Monoclinic Cs2RbKF4 from first principles

Cs2RbKF4 was built from Cs2RbTlF4 (P2/m) by replacing Tl by K.

Method
Structure relaxed by HSE06 in our DFT code. Also run on that structure: SCAN (VASP). Relaxed separately: r2SCAN (our DFT code) and the machine-learned potential PET-MAD-S 1.6+D3(BJ).

Computing times, on virtual CPUs of a shared AMD EPYC server
Method | k-points | One run
HSE06 (our DFT code) | 4×7×4 | 78 s on 2 CPUs
r2SCAN (our DFT code) | 4×7×4 | 50 s on 1 CPU
SCAN (VASP) | 4×7×4 | not given
HSE12s (our DFT code) | 2×4×2 | 47 s on 1 CPU
HSE06+BSE (VASP) | 3×5×3 | not given
PET-MAD-S 1.6+D3(BJ) | n/a | under 1 s on 1 CPU
One run is the wall time to compute the 8-atom cell from scratch, at fixed geometry with those k-points, plus any analysis of its bands, orbitals and charges, which differs between methods. Semilocal runs correct the energies, forces and stresses of HSE12s (our DFT code) for a coarse k-mesh, and a single run's time leaves them out. The time of a method with +BSE in its name includes its semilocal bands and screening, but not the run whose gap it borrows.

Properties
Band gap (eV): HSE06 gives 7.38, r2SCAN gives 6.30, SCAN gives 6.10
Formation energy (eV/atom): HSE06 gives −2.714, r2SCAN gives −2.864, PET-MAD-S 1.6+D3(BJ) gives −2.938
Volume per atom (Å³): HSE06 gives 24.43, r2SCAN gives 23.75, PET-MAD-S 1.6+D3(BJ) gives 23.28
Bulk modulus (GPa): PET-MAD-S 1.6+D3(BJ) gives 30
Harmonic-mean electron mass (m_e): r2SCAN gives 0.453
Shear modulus (GPa): PET-MAD-S 1.6+D3(BJ) gives 13
Debye temperature from elasticity (K): PET-MAD-S 1.6+D3(BJ) gives 209

Excitons were added by the Bethe-Salpeter equation (HSE06+BSE, in VASP), on PBEsol bands moved rigidly to the gap of HSE06. In tests, such excitons' binding energies lay up to 35% above those of published calculations. The ions are held still. In a polar crystal their screening weakens the real binding, at times severalfold if it is well under 1 eV. The equation's k-mesh and limited bands can put its refractive index 5% off, or 10% near the absorption edge. HSE06's gap is often 1 to 3 eV too narrow in a wide-gap crystal, and about 1 eV in a thin film, which puts the excitons too low by as much, and an index up to 15% too high. In HSE06+BSE, the lowest direct exciton's binding energy is 1.31 eV, the lowest bright exciton's energy is 6.11 eV and the mean refractive index at 589 nm is 1.58. The binding energy counts from the smallest direct gap, and that exciton is bright.

Stability
At 0 K, HSE06 finds no imaginary vibration at the zone centre.

Structure
data_Cs2RbKF4
_symmetry_space_group_name_H-M 'P2/m'
_symmetry_Int_Tables_number 10
_cell_length_a 7.091
_cell_length_b 4.095
_cell_length_c 7.133
_cell_angle_alpha 90
_cell_angle_beta 109.31
_cell_angle_gamma 90
loop_
_atom_site_label
_atom_site_fract_x
_atom_site_fract_y
_atom_site_fract_z
F1 0.2496 0 0.7297
F2 0.263 0.5 0.2727
Rb1 0 0.5 0.5
Cs1 0 0 0
Cs2 0.5 0.5 0
K1 0.5 0 0.5

Cs has 6 F at 2.96 to 3.02 Å; K has 6 F at 2.79 to 2.80 Å; Rb has 6 F at 2.84 to 2.85 Å.